Tetragonal Hf2VGe2 from first principles

Hf2VGe2 was derived from Ti2NbGe2 (P4/mbm) by replacing Ti by Hf, then replacing Nb by V.

Method
The geometry is from r2SCAN (our DFT code, 500 eV cutoff) under symmetry constraints. Values from the hybrid HSE06 (our DFT code), PBEsol (our DFT code) and the machine-learned potential PET-OMat-S follow a separate relaxation.

Computing times, on virtual CPUs of a shared AMD EPYC server
Method | k-points | One run
r2SCAN (our DFT code) | 4×4×8 | 97 s on 1 CPU
r2SCAN (VASP) | 4×4×8 | not given
PBEsol (our DFT code) | 4×4×8 | 36 s on 1 CPU
LAK (VASP) | 4×4×8 | not given
mBEEF (VASP) | 4×4×8 | not given
HSE06 (our DFT code) | 4×4×8 | 1.8 min on 6 CPUs
PET-OMat-S | n/a | under 1 s on 1 CPU
PBEsol+DMFT (w2dynamics) | 10×6×6 | not given
One run is the wall time to compute the 10-atom cell from scratch, at fixed geometry with those k-points, plus any analysis of its bands, orbitals and charges, which differs between methods. DMFT's k-points and times are for primitive cells, which can have fewer atoms, and one run covers its bands and all the iterations of its loop.

HSE06 tends to make a metal's bands too wide and its moments too large, so a GGA is often nearer to measurement. The density of states is a broadened average over interpolated bands, and can be 20% or more from the value at the Fermi level itself.

Structure
Tetragonal, P4/mbm (No. 127), with a = 6.713 Å, c = 3.809 Å
Hf 4g (0.327, 0.173, 0)
Ge 4h (0.133, 0.367, 1/2)
V 2b (0, 0, 1/2)

Properties
Property | Method and value
Formation energy (eV/atom) | r2SCAN gives −0.642, HSE06 gives −0.672, PBEsol gives −0.647, PET-OMat-S gives −0.589
Volume per atom (Å³) | r2SCAN gives 17.16, HSE06 gives 17.15, PBEsol gives 16.84, PET-OMat-S gives 17.44
Bulk modulus (GPa) | PBEsol gives 158, PET-OMat-S gives 145
Density of states within 0.4 eV of E_F (states/eV per atom) | r2SCAN gives 0.55, HSE06 gives 0.40, PBEsol gives 0.62
Shear modulus (GPa) | PBEsol gives 99, PET-OMat-S gives 86
Debye temperature from elasticity (K) | PBEsol gives 388, PET-OMat-S gives 364

It has no band gap in r2SCAN, and the states at the Fermi level are mainly V d and Hf d. It has none in HSE06 either. Dynamical mean-field theory (PBEsol+DMFT in w2dynamics; U = 4.9 eV and J = 0.64 eV on V d) describes the paramagnet at 600 K. Such results depend on U and J. The paramagnet is a Fermi liquid. It has a mass enhancement of 1.4 and no large unscreened d moment.

Stability
At 0 K, PBEsol finds no imaginary vibration at the zone centre, though HSE06 finds it unstable against strain.